Relaxed structures: MgCdTe2

One point defect at a time was put into MgCdTe2: Mg vacancy; Cd vacancy; Mg-on-Cd antisite. The perfect cell has 32 atoms. Its lattice was held, and the atoms relaxed.

A neutral Mg vacancy in MgCdTe2 (Pmn21), 32-atom cell, spin-polarized, relaxed in r2SCAN:
31
Lattice="0 7.957 7.5338 0 -7.957 7.5338 9.2181 0 -7.5338" pbc="T T T"
Mg 6.928 -0.63 -3.839
Te 4.627 0.617 -2.806
Cd 6.965 -3.358 0.026
Mg 4.603 0.629 0.015
Cd 6.936 4.759 0.027
Te 4.584 -4.65 0.926
Te 2.215 -0.518 0.899
Te 4.634 3.307 0.926
Te 6.928 -0.663 0.998
Mg 2.29 -0.63 3.695
Cd 0 3.265 3.715
Cd 4.594 -4.657 3.779
Mg 6.937 -0.64 3.825
Cd 4.624 3.3 3.779
Te 2.297 -3.266 4.701
Te 6.927 -3.309 4.698
Te 4.592 0.617 4.728
Te 2.291 4.648 4.698
Te 6.921 4.691 4.701
Te 0 0.613 4.751
Mg 4.615 0.629 7.548
Cd 2.253 -3.358 7.56
Mg 0 0.645 7.553
Cd 2.282 4.759 7.56
Te 0 -4.869 8.413
Te 7.003 -0.518 8.432
Te 2.29 -0.663 8.531
Te 0 3.3 8.479
Cd 0 3.26 11.336
Mg 2.281 -0.64 11.358
Te 0 0.637 12.361

A neutral Mg vacancy in MgCdTe2 (Pmn21), 32-atom cell, spin-polarized, relaxed in PBEsol (doubtful):
31
Lattice="0 7.8968 7.4761 0 -7.8968 7.4761 9.1533 0 -7.4761" pbc="T T T"
Mg 6.877 -0.637 -3.844
Te 4.588 0.62 -2.793
Cd 6.968 -3.352 0.048
Mg 4.531 0.607 0.033
Cd 6.878 4.738 0.032
Te 2.094 -0.493 0.849
Te 4.563 -4.594 0.926
Te 4.59 3.302 0.926
Te 6.875 -0.673 0.978
Mg 2.276 -0.637 3.632
Cd 0 3.265 3.631
Cd 4.561 -4.61 3.758
Mg 6.947 -0.595 3.8
Cd 4.592 3.287 3.757
Te 2.265 -3.262 4.679
Te 6.886 -3.281 4.668
Te 0 0.634 4.687
Te 4.565 0.62 4.684
Te 2.268 4.616 4.668
Te 6.889 4.635 4.679
Cd 2.185 -3.352 7.524
Mg 0 0.644 7.481
Mg 4.622 0.607 7.509
Cd 2.275 4.738 7.509
Te 0 -4.94 8.316
Te 7.06 -0.493 8.325
Te 0 3.294 8.418
Te 2.278 -0.673 8.454
Cd 0 3.175 11.243
Mg 2.206 -0.595 11.276
Te 0 0.657 12.421

A neutral Cd vacancy in MgCdTe2 (Pmn21), 32-atom cell, relaxed in r2SCAN:
31
Lattice="0 7.957 7.5338 0 -7.957 7.5338 9.2181 0 -7.5338" pbc="T T T"
Mg 6.961 -0.595 -3.748
Te 4.59 0.618 -2.809
Cd 6.921 4.665 -0.098
Cd 7.005 -3.339 0.043
Mg 4.606 0.643 0.008
Te 4.605 -4.649 0.924
Te 4.613 3.308 0.924
Te 2.293 -0.634 0.958
Te 6.919 -0.629 0.968
Cd 4.667 -4.626 3.792
Mg 6.934 -0.716 3.789
Mg 2.257 -0.595 3.785
Cd 4.551 3.331 3.792
Te 7.07 -3.398 4.625
Te 2.148 4.559 4.625
Te 2.307 -3.275 4.716
Te 4.628 0.618 4.724
Te 0 0.746 4.697
Te 6.911 4.682 4.716
Cd 2.297 4.665 7.436
Mg 0 0.636 7.475
Mg 4.612 0.643 7.541
Mg 0 -7.213 7.59
Cd 2.213 -3.339 7.576
Te 2.299 -0.629 8.502
Te 6.925 -0.634 8.492
Te 0 3.291 8.462
Te 0 -4.646 8.714
Mg 2.284 -0.716 11.322
Cd 0 3.292 11.297
Te 0 0.631 12.297

A neutral Cd vacancy in MgCdTe2 (Pmn21), 32-atom cell, relaxed in PBEsol:
31
Lattice="0 7.8968 7.4761 0 -7.8968 7.4761 9.1533 0 -7.4761" pbc="T T T"
Mg 6.94 -0.579 -3.701
Te 4.558 0.627 -2.8
Cd 6.874 4.617 -0.121
Cd 6.966 -3.332 0.05
Mg 4.571 0.639 0.012
Te 4.57 -4.595 0.926
Te 2.271 -0.654 0.946
Te 4.583 3.302 0.926
Te 6.88 -0.641 0.951
Cd 4.637 -4.572 3.772
Mg 6.887 -0.74 3.771
Mg 2.214 -0.579 3.775
Cd 4.516 3.325 3.772
Te 7.075 -3.43 4.568
Te 0 0.884 4.605
Te 2.078 4.467 4.568
Te 2.286 -3.261 4.692
Te 4.596 0.627 4.676
Te 6.867 4.636 4.692
Mg 0 0.634 7.375
Cd 2.279 4.617 7.355
Cd 2.187 -3.332 7.526
Mg 4.583 0.639 7.488
Mg 0 -7.134 7.551
Te 6.882 -0.654 8.423
Te 2.273 -0.641 8.427
Te 0 3.273 8.396
Te 0 -4.589 8.731
Mg 2.266 -0.74 11.247
Cd 0 3.269 11.206
Te 0 0.637 12.206

A neutral Mg-on-Cd antisite in MgCdTe2 (Pmn21), 32-atom cell, relaxed in r2SCAN:
32
Lattice="0 7.957 7.5338 0 -7.957 7.5338 9.2181 0 -7.5338" pbc="T T T"
Mg 6.919 -0.646 -3.761
Te 4.609 0.622 -2.802
Cd 6.921 -3.304 0.017
Mg 4.61 0.645 0.003
Cd 6.915 4.659 -0.004
Te 4.606 -4.67 0.93
Te 4.612 3.287 0.93
Te 2.304 -0.624 0.966
Te 6.916 -0.622 0.966
Cd 4.612 -4.653 3.777
Mg 6.914 -0.652 3.773
Mg 2.299 -0.646 3.773
Mg 0 3.297 3.784
Cd 4.606 3.304 3.777
Te 2.304 -3.285 4.705
Te 6.942 -3.301 4.683
Te 4.609 0.622 4.732
Te 0 0.655 4.72
Te 2.276 4.656 4.683
Te 6.914 4.672 4.705
Mg 0 -7.301 7.543
Mg 0 0.647 7.529
Mg 4.609 0.645 7.537
Cd 2.303 4.659 7.53
Cd 2.297 -3.304 7.551
Te 0 -4.673 8.51
Te 2.302 -0.622 8.5
Te 6.914 -0.624 8.5
Te 0 3.286 8.466
Mg 2.304 -0.652 11.307
Cd 0 3.298 11.31
Te 0 0.623 12.272

A neutral Mg-on-Cd antisite in MgCdTe2 (Pmn21), 32-atom cell, relaxed in PBEsol:
32
Lattice="0 7.8968 7.4761 0 -7.8968 7.4761 9.1533 0 -7.4761" pbc="T T T"
Mg 6.869 -0.648 -3.732
Te 4.579 0.634 -2.788
Cd 6.87 -3.285 0.013
Mg 4.577 0.645 0.004
Cd 6.865 4.618 0
Te 4.575 -4.621 0.931
Te 4.579 3.276 0.931
Te 2.287 -0.632 0.951
Te 6.866 -0.633 0.952
Cd 4.578 -4.612 3.746
Mg 2.285 -0.648 3.745
Mg 6.862 -0.647 3.745
Cd 4.575 3.285 3.746
Mg 0 3.278 3.76
Te 2.288 -3.277 4.674
Te 6.88 -3.28 4.661
Te 0 0.648 4.682
Te 4.574 0.634 4.689
Te 2.273 4.616 4.661
Te 6.866 4.62 4.674
Mg 0 -7.241 7.482
Cd 2.283 -3.285 7.489
Mg 0 0.643 7.475
Mg 4.576 0.645 7.481
Cd 2.289 4.618 7.476
Te 0 -4.623 8.439
Te 2.287 -0.633 8.428
Te 6.867 -0.632 8.427
Te 0 3.274 8.405
Mg 2.291 -0.647 11.221
Cd 0 3.279 11.22
Te 0 0.631 12.167
